Relaxed structures: Mo3SnS5Se3

One point defect at a time was put into Mo3SnS5Se3: Sn-on-S antisite (site 1 of 5); S vacancy (site 4 of 5); Se-on-Mo antisite (next to 6 S). The perfect cell has 36 atoms. Its lattice was held, and the atoms relaxed.

Mo3SnS5Se3 (P3m1), relaxed in r2SCAN+D3(BJ):
{"group": "P3m1", "cell": {"a": 3.323, "c": 25.015}, "sites": [["Mo", "1a", 0, 0, 0.1264], ["Mo", "1c", "2/3", "1/3", 0.378], ["Mo", "1c", "2/3", "1/3", 0.8757], ["S", "1a", 0, 0, 0.4376], ["S", "1c", "2/3", "1/3", 0.0661], ["S", "1c", "2/3", "1/3", 0.1867], ["S", "1c", "2/3", "1/3", 0.5568], ["S", "1c", "2/3", "1/3", 0.6876], ["Se", "1a", 0, 0, 0.3116], ["Se", "1a", 0, 0, 0.8098], ["Se", "1a", 0, 0, 0.9416], ["Sn", "1a", 0, 0, 0.6221]]}

Mo3SnS5Se3 (P3m1), relaxed in rVV10:
{"group": "P3m1", "cell": {"a": 3.38, "c": 25.073}, "sites": [["Mo", "1a", 0, 0, 0.1265], ["Mo", "1c", "2/3", "1/3", 0.3786], ["Mo", "1c", "2/3", "1/3", 0.8753], ["S", "1a", 0, 0, 0.4388], ["S", "1c", "2/3", "1/3", 0.0655], ["S", "1c", "2/3", "1/3", 0.1874], ["S", "1c", "2/3", "1/3", 0.5555], ["S", "1c", "2/3", "1/3", 0.6887], ["Se", "1a", 0, 0, 0.3111], ["Se", "1a", 0, 0, 0.8083], ["Se", "1a", 0, 0, 0.9422], ["Sn", "1a", 0, 0, 0.622]]}

Mo3SnS5Se3 (P3m1), relaxed in r2SCAN+rVV10:
{"group": "P3m1", "cell": {"a": 3.327, "c": 25.147}, "sites": [["Mo", "1a", 0, 0, 0.1264], ["Mo", "1c", "2/3", "1/3", 0.378], ["Mo", "1c", "2/3", "1/3", 0.8757], ["S", "1a", 0, 0, 0.4374], ["S", "1c", "2/3", "1/3", 0.0663], ["S", "1c", "2/3", "1/3", 0.1865], ["S", "1c", "2/3", "1/3", 0.5571], ["S", "1c", "2/3", "1/3", 0.6873], ["Se", "1a", 0, 0, 0.3119], ["Se", "1a", 0, 0, 0.81], ["Se", "1a", 0, 0, 0.9413], ["Sn", "1a", 0, 0, 0.6221]]}

A neutral Sn-on-S antisite (site 1 of 5) in Mo3SnS5Se3 (P3m1), 36-atom cell, spin-polarized, relaxed in r2SCAN+D3(BJ):
{"group": "P31m", "cell": {"a": 5.756, "c": 25.015}, "sites": [["Mo", "1a", 0, 0, 0.1236], ["Mo", "1a", 0, 0, 0.6227], ["Mo", "2b", "1/3", "2/3", 0.1234], ["Mo", "2b", "1/3", "2/3", 0.6232], ["Mo", "3c", 0, 0.6425, 0.8764], ["S", "1a", 0, 0, 0.3124], ["S", "1a", 0, 0, 0.4432], ["S", "1a", 0, 0, 0.9261], ["S", "2b", "1/3", "2/3", 0.3125], ["S", "2b", "1/3", "2/3", 0.4432], ["S", "2b", "1/3", "2/3", 0.8147], ["S", "2b", "1/3", "2/3", 0.9381], ["S", "3c", 0, 0.6657, 0.5634], ["Se", "3c", 0, 0.6664, 0.1894], ["Se", "3c", 0, 0.6674, 0.0576], ["Se", "3c", 0, 0.6696, 0.6897], ["Sn", "1a", 0, 0, 0.7984], ["Sn", "3c", 0, 0.6667, 0.3779]]}

A neutral Sn-on-S antisite (site 1 of 5) in Mo3SnS5Se3 (P3m1), 36-atom cell, spin-polarized, relaxed in rVV10:
{"group": "P31m", "cell": {"a": 5.854, "c": 25.073}, "sites": [["Mo", "1a", 0, 0, 0.125], ["Mo", "1a", 0, 0, 0.6203], ["Mo", "2b", "1/3", "2/3", 0.1248], ["Mo", "2b", "1/3", "2/3", 0.6209], ["Mo", "3c", 0, 0.6412, 0.8776], ["S", "1a", 0, 0, 0.311], ["S", "1a", 0, 0, 0.4442], ["S", "1a", 0, 0, 0.9273], ["S", "2b", "1/3", "2/3", 0.311], ["S", "2b", "1/3", "2/3", 0.4442], ["S", "2b", "1/3", "2/3", 0.815], ["S", "2b", "1/3", "2/3", 0.94], ["S", "3c", 0, 0.6659, 0.5606], ["Se", "3c", 0, 0.6664, 0.1918], ["Se", "3c", 0, 0.6676, 0.058], ["Se", "3c", 0, 0.6692, 0.6884], ["Sn", "1a", 0, 0, 0.7979], ["Sn", "3c", 0, 0.6667, 0.3777]]}

A neutral Sn-on-S antisite (site 1 of 5) in Mo3SnS5Se3 (P3m1), 36-atom cell, spin-polarized, relaxed in r2SCAN+rVV10:
{"group": "P31m", "cell": {"a": 5.763, "c": 25.147}, "sites": [["Mo", "1a", 0, 0, 0.1236], ["Mo", "1a", 0, 0, 0.6228], ["Mo", "2b", "1/3", "2/3", 0.1234], ["Mo", "2b", "1/3", "2/3", 0.6233], ["Mo", "3c", 0, 0.6425, 0.8764], ["S", "1a", 0, 0, 0.3127], ["S", "1a", 0, 0, 0.443], ["S", "1a", 0, 0, 0.9259], ["S", "2b", "1/3", "2/3", 0.3127], ["S", "2b", "1/3", "2/3", 0.443], ["S", "2b", "1/3", "2/3", 0.8149], ["S", "2b", "1/3", "2/3", 0.9379], ["S", "3c", 0, 0.6658, 0.5637], ["Se", "3c", 0, 0.6664, 0.1891], ["Se", "3c", 0, 0.6674, 0.0579], ["Se", "3c", 0, 0.6694, 0.6894], ["Sn", "1a", 0, 0, 0.7986], ["Sn", "3c", 0, 0.6667, 0.3779]]}

A neutral S vacancy (site 4 of 5) in Mo3SnS5Se3 (P3m1), 36-atom cell, relaxed in r2SCAN+D3(BJ) (doubtful: the cells may differ in a second way, such as a distortion that only some of them made, so their differences needn't come from the stated change):
35
Lattice="4.9848 2.878 0 0 -5.7559 0 0 0 -25.0147" pbc="T T T"
S 1.66 -4.678 -23.358
S 3.321 -1.8 -23.358
S 4.983 1.078 -23.358
Mo 1.659 -2.759 -21.849
Mo 4.983 -2.759 -21.849
Mo 3.321 0.119 -21.849
S 1.659 -4.678 -20.341
S 3.321 -1.8 -20.341
S 4.983 1.078 -20.34
Se 1.645 -2.768 -17.222
Se 4.968 -2.767 -17.222
Se 3.306 0.11 -17.222
Mo 1.644 -4.686 -15.56
Mo 3.306 -1.809 -15.56
Mo 4.968 1.07 -15.563
S 1.643 -2.766 -14.067
S 4.969 -2.77 -14.067
S 3.307 0.111 -14.071
S 1.678 -4.691 -11.076
S 3.319 -1.776 -11.076
S 4.787 0.965 -10.897
Sn 1.646 -2.751 -9.558
Sn 4.983 -2.775 -9.558
Sn 3.047 -0.039 -9.137
S 0.108 -3.742 -7.836
S 3.356 -3.611 -7.836
Se 0.011 -5.637 -4.754
Se 1.666 -2.747 -4.754
Se 3.324 0.12 -4.76
Mo 1.667 -4.671 -3.109
Mo 0.003 -1.797 -3.107
Mo 3.33 -1.796 -3.109
Se 0.007 -5.633 -1.459
Se 1.667 -2.754 -1.459
Se 3.327 0.123 -1.459

A neutral S vacancy (site 4 of 5) in Mo3SnS5Se3 (P3m1), 36-atom cell, relaxed in rVV10 (doubtful: the cells may differ in a second way, such as a distortion that only some of them made, so their differences needn't come from the stated change):
35
Lattice="5.0698 2.927 0 0 -5.8541 0 0 0 -25.0728" pbc="T T T"
S 1.691 -4.755 -23.439
S 0.001 -1.828 -23.439
S 3.381 -1.828 -23.439
Mo 0.001 -5.731 -21.91
Mo 1.691 -2.804 -21.91
Mo 3.381 0.123 -21.91
S 1.69 -4.756 -20.383
S 0 -1.829 -20.383
S 3.38 -1.829 -20.383
Se 1.65 -2.829 -17.29
Se 5.029 -2.827 -17.29
Se 3.338 0.098 -17.29
Mo 1.648 -4.779 -15.597
Mo 3.339 -1.854 -15.597
Mo 5.03 1.075 -15.601
S 1.645 -2.827 -14.086
S 5.028 -2.833 -14.086
S 3.341 0.1 -14.095
S 3.292 -1.757 -11.158
S 1.709 0.986 -11.158
S 4.704 0.887 -10.788
Sn 1.669 -2.887 -9.714
Sn 4.988 -2.782 -9.714
Sn 3.088 -0.046 -8.693
S 0.315 -3.821 -7.797
S 3.502 -3.488 -7.797
Se 0.04 -5.719 -4.809
Se 1.722 -2.777 -4.809
Se 3.404 0.136 -4.822
Mo 1.722 -4.735 -3.137
Mo 0.029 -1.812 -3.137
Mo 3.414 -1.812 -3.137
Se 0.033 -5.715 -1.457
Se 1.721 -2.785 -1.457
Se 3.41 0.139 -1.459

A neutral S vacancy (site 4 of 5) in Mo3SnS5Se3 (P3m1), 36-atom cell, relaxed in r2SCAN+rVV10 (doubtful: the cells may differ in a second way, such as a distortion that only some of them made, so their differences needn't come from the stated change):
35
Lattice="4.9905 2.8813 0 0 -5.7625 0 0 0 -25.147" pbc="T T T"
S 1.662 -4.683 -23.475
S 3.325 -1.802 -23.475
S 4.989 1.08 -23.475
Mo 1.661 -2.762 -21.964
Mo 4.988 -2.762 -21.964
Mo 3.325 0.119 -21.964
S 1.661 -4.683 -20.453
S 3.325 -1.802 -20.453
S 4.988 1.079 -20.453
Se 1.649 -2.77 -17.305
Se 4.975 -2.769 -17.305
Se 3.311 0.111 -17.305
Mo 1.647 -4.69 -15.643
Mo 3.312 -1.81 -15.643
Mo 4.975 1.072 -15.645
S 3.312 0.111 -14.152
S 1.646 -2.768 -14.148
S 4.976 -2.773 -14.148
S 1.68 -4.697 -11.129
S 3.322 -1.779 -11.129
S 4.791 0.965 -10.947
Sn 1.647 -2.756 -9.61
Sn 4.987 -2.778 -9.61
Sn 3.049 -0.04 -9.185
S 0.109 -3.746 -7.884
S 3.36 -3.615 -7.884
Se 0.01 -5.644 -4.773
Se 1.667 -2.751 -4.773
Se 3.327 0.12 -4.779
Mo 1.668 -4.677 -3.127
Mo 0.002 -1.799 -3.126
Mo 3.333 -1.798 -3.127
Se 0.006 -5.64 -1.476
Se 1.668 -2.757 -1.476
Se 3.33 0.122 -1.477

A neutral Se-on-Mo antisite (next to 6 S) in Mo3SnS5Se3 (P3m1), 36-atom cell, spin-polarized, relaxed in r2SCAN+D3(BJ):
36
Lattice="4.9848 2.878 0 0 -5.7559 0 0 0 -25.0147" pbc="T T T"
S 1.788 -4.721 -23.383
S 0.083 -2.09 -23.402
S 3.214 -1.757 -23.402
Se 4.409 -3.207 -21.859
Mo 1.712 -2.91 -21.856
Mo 3.318 0.064 -21.856
S 1.791 -4.719 -20.321
S 0.083 -2.09 -20.311
S 3.214 -1.756 -20.311
Se 0.004 -5.751 -17.242
Se 1.665 -2.874 -17.238
Se 3.325 0.006 -17.238
Mo 1.665 -4.792 -15.578
Mo 0.003 -1.913 -15.577
Mo 3.327 -1.914 -15.577
S 0.003 -5.751 -14.086
S 1.665 -2.873 -14.086
S 3.326 0.005 -14.086
S 1.664 -4.792 -11.089
S 0.003 -1.914 -11.089
S 3.326 -1.914 -11.089
Sn 0.005 -5.75 -9.456
Sn 1.666 -2.872 -9.456
Sn 3.328 0.006 -9.456
S 1.668 -4.79 -7.817
S 0.007 -1.912 -7.817
S 3.33 -1.912 -7.817
Se 0.008 -5.748 -4.739
Se 1.669 -2.87 -4.739
Se 3.331 0.007 -4.739
Mo 1.669 -4.789 -3.09
Mo 0.008 -1.911 -3.09
Mo 3.332 -1.911 -3.09
Se 0.009 -5.748 -1.439
Se 1.67 -2.872 -1.444
Se 3.33 0.008 -1.444

A neutral Se-on-Mo antisite (next to 6 S) in Mo3SnS5Se3 (P3m1), 36-atom cell, spin-polarized, relaxed in rVV10:
36
Lattice="5.0698 2.927 0 0 -5.8541 0 0 0 -25.0728" pbc="T T T"
S 1.826 -4.797 -23.454
S 0.087 -2.14 -23.474
S 3.258 -1.777 -23.474
Se 4.488 -3.26 -21.906
Mo 1.743 -2.962 -21.902
Mo 3.373 0.069 -21.902
S 1.828 -4.796 -20.343
S 0.087 -2.14 -20.332
S 3.257 -1.777 -20.332
Se 0.003 -5.849 -17.292
Se 1.692 -2.925 -17.285
Se 3.38 0.006 -17.285
Mo 1.692 -4.874 -15.593
Mo 0.002 -1.946 -15.593
Mo 3.383 -1.948 -15.593
S 0.002 -5.85 -14.086
S 1.692 -2.922 -14.086
S 3.382 0.004 -14.086
S 1.69 -4.876 -11.146
S 0 -1.948 -11.146
S 3.38 -1.949 -11.146
Sn 0.005 -5.848 -9.48
Sn 1.695 -2.921 -9.48
Sn 3.385 0.006 -9.48
S 1.7 -4.87 -7.806
S 0.01 -1.943 -7.806
S 3.39 -1.943 -7.806
Se 0.009 -5.846 -4.795
Se 1.699 -2.918 -4.794
Se 3.389 0.008 -4.794
Mo 1.698 -4.871 -3.116
Mo 0.009 -1.942 -3.115
Mo 3.39 -1.944 -3.115
Se 0.01 -5.845 -1.433
Se 1.699 -2.921 -1.44
Se 3.387 0.009 -1.44

A neutral Se-on-Mo antisite (next to 6 S) in Mo3SnS5Se3 (P3m1), 36-atom cell, spin-polarized, relaxed in r2SCAN+rVV10:
36
Lattice="4.9905 2.8813 0 0 -5.7625 0 0 0 -25.147" pbc="T T T"
S 1.789 -4.726 -23.501
S 0.083 -2.094 -23.52
S 3.216 -1.758 -23.52
Se 4.414 -3.211 -21.974
Mo 1.714 -2.915 -21.971
Mo 3.32 0.065 -21.971
S 1.793 -4.724 -20.433
S 0.084 -2.094 -20.424
S 3.216 -1.757 -20.424
Se 0.004 -5.757 -17.326
Se 1.667 -2.877 -17.322
Se 3.33 0.006 -17.322
Mo 1.667 -4.797 -15.661
Mo 0.004 -1.915 -15.661
Mo 3.331 -1.916 -15.661
S 0.004 -5.757 -14.168
S 1.667 -2.876 -14.167
S 3.331 0.005 -14.167
S 1.666 -4.797 -11.141
S 0.003 -1.916 -11.141
S 3.33 -1.916 -11.141
Sn 0.005 -5.757 -9.506
Sn 1.668 -2.876 -9.506
Sn 3.332 0.006 -9.506
S 1.67 -4.795 -7.865
S 0.007 -1.914 -7.865
S 3.334 -1.914 -7.865
Se 0.008 -5.755 -4.757
Se 1.671 -2.874 -4.757
Se 3.335 0.007 -4.757
Mo 1.671 -4.795 -3.106
Mo 0.008 -1.913 -3.106
Mo 3.335 -1.914 -3.106
Se 0.008 -5.755 -1.455
Se 1.671 -2.875 -1.459
Se 3.334 0.008 -1.459
